LaTlInAsSe4 (P2/m)

LaTlInAsSe4 was built from LaIn2BiSe4 (P2/m) by replacing 50% of the In by Tl in an ordered pattern, then replacing Bi by As.

The geometry is from r2SCAN (VASP, 450 eV cutoff) under symmetry constraints. Values from PBEsol (VASP), the machine-learned potential PET-MAD-S 1.6 and TM (VASP) follow a separate relaxation.

Computing times, on virtual CPUs of a shared Intel Xeon server
Method | k-points | One run
r2SCAN (VASP) | 5×8×5 | 5.1 min on 2 CPUs
PBEsol (VASP) | 5×8×5 | 2.7 min on 2 CPUs
SCAN (VASP) | 5×8×5 | 6.8 min on 2 CPUs
TM (VASP) | 5×8×5 | 1.9 min on 6 CPUs
HSE06 (VASP) | 6×8×6 | 40 min on 16 CPUs
PET-MAD-S 1.6 | n/a | under 1 s on 1 CPU
One run is the wall time to compute the 8-atom cell from scratch, at fixed geometry with those k-points, plus any analysis of its bands, orbitals and charges, which differs between methods. HSE06 (VASP) takes its exact exchange from every second k-point along each axis.

A machine-learned potential finds that this structure, once disturbed, distorts and gains at least 32 meV per atom. TM is Tao and Mo's meta-GGA, which comes from an expansion of the density matrix. The density of states is a broadened average over interpolated bands, and can be 20% or more from the value at the Fermi level itself.

Method | Formation energy (eV/atom) | Volume per atom (Å³) | Bulk modulus (GPa) | Density of states at E_F (states/eV per atom)
r2SCAN | −0.847 | 28.97 | n/a | 0.04
PBEsol | −0.716 | 27.55 | n/a | 0.10
PET-MAD-S 1.6 | −0.855 | 28.86 | 39 | n/a
TM | −0.715 | 28.00 | n/a | 0.08

It has no band gap in r2SCAN. It has none in HSE06 either.

At 0 K, PET-MAD-S 1.6 finds it unstable, with imaginary vibration at the zone centre (down to 122i cm⁻¹).

{"space_group": "P2/m (No. 10)", "abc_angstrom": [7.289, 4.185, 7.974], "angles": [90, 107.72, 90], "sites": [["Se", "2m", 0.7118, 0, 0.1993], ["Se", "2n", 0.261, 0.5, 0.2102], ["Tl", "1f", 0, 0.5, 0.5], ["In", "1g", 0.5, 0, 0.5], ["La", "1a", 0, 0, 0], ["As", "1e", 0.5, 0.5, 0]]}